Relaxed structures: CdMg3F8

The amount of O in CdMg3F8 was varied, by putting it in place of one F atom (site 3 of 3) in cells of 24 and 12 atoms. In each cell the atoms and the lattice relaxed.

CdMg3F8 (C2/m), relaxed in r2SCAN (VASP):
{"group": "C2/m", "cell": {"a": 9.306, "b": 6.342, "c": 4.794, "beta": 90.84}, "sites": [["Cd", "2d", 0, 0.5, 0.5], ["F", "4i", 0.1485, 0.5, 0.1482], ["F", "4i", 0.1546, 0, 0.206], ["F", "8j", 0.1063, 0.2228, 0.7002], ["Mg", "2c", 0, 0, 0.5], ["Mg", "4e", 0.25, 0.25, 0]]}

CdMg3F8 (C2/m), relaxed in PBE (SIESTA):
{"group": "C2/m", "cell": {"a": 9.554, "b": 6.513, "c": 4.892, "beta": 90.78}, "sites": [["Cd", "2d", 0, 0.5, 0.5], ["F", "4i", 0.1504, 0.5, 0.1531], ["F", "4i", 0.1557, 0, 0.2049], ["F", "8j", 0.1041, 0.2258, 0.6996], ["Mg", "2c", 0, 0, 0.5], ["Mg", "4e", 0.25, 0.25, 0]]}

O substituting for F (site 3 of 3) in CdMg3F8 (C2/m), 6.25% O, spin-polarized, relaxed in r2SCAN (VASP):
24
Lattice="0 -6.3669 0 -4.5924 3.1834 -4.7783 4.6782 -3.1834 -4.8648" pbc="T T T"
F -0.937 -4.968 -8.2
F -0.937 -1.399 -8.2
Cd 0.012 -3.183 -7.272
Mg 0.057 0 -7.234
F 1.019 -4.93 -6.294
F 1.019 -1.437 -6.294
F 3.271 -3.183 -5.861
F -1.384 0 -5.797
F 3.32 -6.367 -5.585
F -1.283 -3.183 -5.487
Mg 2.368 -7.947 -4.888
Mg 2.368 -4.787 -4.888
Mg -2.269 -4.773 -4.78
Mg -2.269 -1.594 -4.78
O 1.418 -3.183 -4.067
F -3.243 0 -4.083
F 1.483 -6.367 -3.864
F -3.167 -3.183 -3.785
F -0.968 -4.957 -3.344
F -0.968 -1.41 -3.344
Mg 0.041 -6.367 -2.419
Cd 0.051 -3.183 -2.39
F 1.013 -4.971 -1.431
F 1.013 -1.395 -1.431

O substituting for F (site 3 of 3) in CdMg3F8 (C2/m), 6.25% O, spin-polarized, relaxed in PBEsol (VASP):
24
Lattice="0 -6.3859 0 -4.6307 3.1929 -4.7917 4.6981 -3.1929 -4.86" pbc="T T T"
F -0.953 -4.974 -8.209
F -0.953 -1.412 -8.209
Cd -0.006 -3.193 -7.271
Mg 0.037 0 -7.233
F 0.997 -4.935 -6.288
F 0.997 -1.451 -6.288
F 3.276 -3.193 -5.866
F -1.417 0 -5.802
F 3.325 -6.386 -5.62
F -1.323 -3.193 -5.511
Mg 2.379 -7.97 -4.895
Mg 2.379 -4.802 -4.895
Mg -2.299 -4.787 -4.783
Mg -2.299 -1.599 -4.783
O 1.45 -3.193 -4.052
F -3.264 0 -4.066
F 1.498 -6.386 -3.87
F -3.195 -3.193 -3.787
F -0.967 -4.964 -3.357
F -0.967 -1.422 -3.357
Mg 0.041 -6.386 -2.426
Cd 0.069 -3.193 -2.41
F 1.002 -4.98 -1.421
F 1.002 -1.405 -1.421

O substituting for F (site 3 of 3) in CdMg3F8 (C2/m), 6.25% O, spin-polarized, relaxed in PBE (SIESTA):
24
Lattice="0 -6.5413 0 -4.7201 3.2707 -4.8722 4.7964 -3.2707 -4.9489" pbc="T T T"
F -0.951 -5.083 -8.344
F -0.951 -1.458 -8.344
Cd 0.009 -3.271 -7.401
Mg 0.053 0 -7.362
F 1.019 -5.046 -6.403
F 1.019 -1.495 -6.403
F 3.338 -3.271 -5.96
F -1.44 0 -5.901
F 3.389 -6.541 -5.714
F -1.345 -3.271 -5.612
Mg 2.428 -8.164 -4.972
Mg 2.428 -4.918 -4.972
Mg -2.339 -4.904 -4.874
Mg -2.339 -1.637 -4.874
O 1.478 -3.271 -4.118
F -3.322 0 -4.141
F 1.532 -6.541 -3.942
F -3.247 -3.271 -3.86
F -0.982 -5.077 -3.409
F -0.982 -1.464 -3.409
Mg 0.035 -6.541 -2.465
Cd 0.054 -3.271 -2.451
F 1.016 -5.089 -1.461
F 1.016 -1.452 -1.461

O substituting for F (site 3 of 3) in CdMg3F8 (C2/m), 12.5% O, spin-polarized, relaxed in r2SCAN (VASP):
12
Lattice="-0.0512 0 4.8563 4.6082 -3.1955 -0.0516 4.6082 3.1955 -0.0516" pbc="T T T"
O 5.949 0 0.695
F 1.424 0 0.967
F 3.565 -1.801 1.435
F 3.565 1.801 1.435
Mg -0.014 0 2.418
Cd 4.557 0 2.354
F 5.555 -1.777 3.334
F 5.555 1.777 3.334
F 7.774 0 3.765
F 3.261 0 4.127
Mg 2.266 -1.583 4.806
Mg 2.266 1.583 4.806

O substituting for F (site 3 of 3) in CdMg3F8 (C2/m), 12.5% O, spin-polarized, relaxed in PBEsol (VASP):
12
Lattice="-0.0362 0 4.8614 4.6265 -3.2057 -0.0372 4.6265 3.2057 -0.0372" pbc="T T T"
O 5.997 0 0.732
F 1.433 0 0.97
F 3.587 -1.797 1.449
F 3.587 1.797 1.449
Mg -0.01 0 2.422
Cd 4.607 0 2.363
F 5.572 -1.778 3.366
F 5.572 1.778 3.366
F 7.806 0 3.792
F 3.281 0 4.113
Mg 2.29 -1.588 4.818
Mg 2.29 1.588 4.818

O substituting for F (site 3 of 3) in CdMg3F8 (C2/m), 12.5% O, spin-polarized, relaxed in PBE (SIESTA):
12
Lattice="-0.0425 0 4.9339 4.7396 -3.285 -0.0428 4.7396 3.285 -0.0428" pbc="T T T"
O 6.153 0 0.747
F 1.489 0 0.993
F 3.699 -1.833 1.458
F 3.699 1.833 1.458
Cd 4.707 0 2.393
Mg -0.011 0 2.461
F 5.686 -1.809 3.415
F 5.686 1.809 3.415
F 7.976 0 3.831
F 3.335 0 4.159
Mg 2.339 -1.628 4.889
Mg 2.339 1.628 4.889
